Computed properties of HfNbCSi (P-3m1)

This crystal was built from HfNbCSn (P-3m1) by replacing Sn by Si.

We optimised the atoms and lattice with plane-wave r2SCAN in VASP, keeping the symmetry. We then ran RPA@r2SCAN (VASP) on the result. For comparison we relaxed it with the machine-learned potential PET-OMAD-S and SOGGA (VASP).

Computing times, on virtual CPUs of a shared Intel Xeon server
Method | k-points | One run
r2SCAN (VASP) | 15×15×3 | not given
SOGGA (VASP) | 15×15×3 | not given
RPA@r2SCAN (VASP) | n/a | not given
PET-OMAD-S | n/a | under 1 s on 1 CPU
PBEsol+DMFT (w2dynamics) | 12×12×4 | 12 min on 8 CPUs
One run is the wall time to compute the 8-atom cell from scratch, at fixed geometry with those k-points, plus any analysis of its bands, orbitals and charges, which differs between methods. The RPA's time for a cell covers about twenty starts of its program, on the primitive cell and several k-meshes, which count as one run. DMFT's k-points and times are for primitive cells, which can have fewer atoms, and one run covers its bands and all the iterations of its loop.

The formation energy's elemental references include diamond-cubic C. The RPA's numerical error is about 5 meV per atom in a crystal with a clear gap and 15 in one without, or at times three times that, so it doesn't resolve smaller differences. SOGGA is a GGA for solids, which keeps the gradient expansion to second order. The density of states is a broadened average over interpolated bands, and can be 20% or more from the value at the Fermi level itself.

Property | r2SCAN | RPA@r2SCAN | PET-OMAD-S | SOGGA
Formation energy (eV/atom) | −0.764 | −0.712 | −0.750 | −0.790
Volume per atom (Å³) | 14.65 | n/a | 14.45 | 14.26
Bulk modulus (GPa) | n/a | n/a | 177 | n/a
Density of states at E_F (states/eV per atom) | 0.37 | n/a | n/a | 0.35

It has no band gap in r2SCAN, and the states at the Fermi level are mainly Nb d and Hf d. Dynamical mean-field theory (PBEsol+DMFT in w2dynamics; U = 3 eV and J = 0.48 eV on Nb d) describes the paramagnet at 600 K. Such results depend on U and J. The paramagnet is a Fermi liquid. It has a mass enhancement of 1.0 and no large unscreened d moment.

At 0 K, PET-OMAD-S finds no imaginary vibration in a supercell of 32 atoms.

Trigonal, P-3m1 (No. 164), with a = 3.240 Å, c = 12.889 Å
C 1a (0, 0, 0), 1b (0, 0, 1/2)
Nb 2d (1/3, 2/3, 0.4085)
Si 2d (2/3, 1/3, 0.2588)
Hf 2d (1/3, 2/3, 0.0992)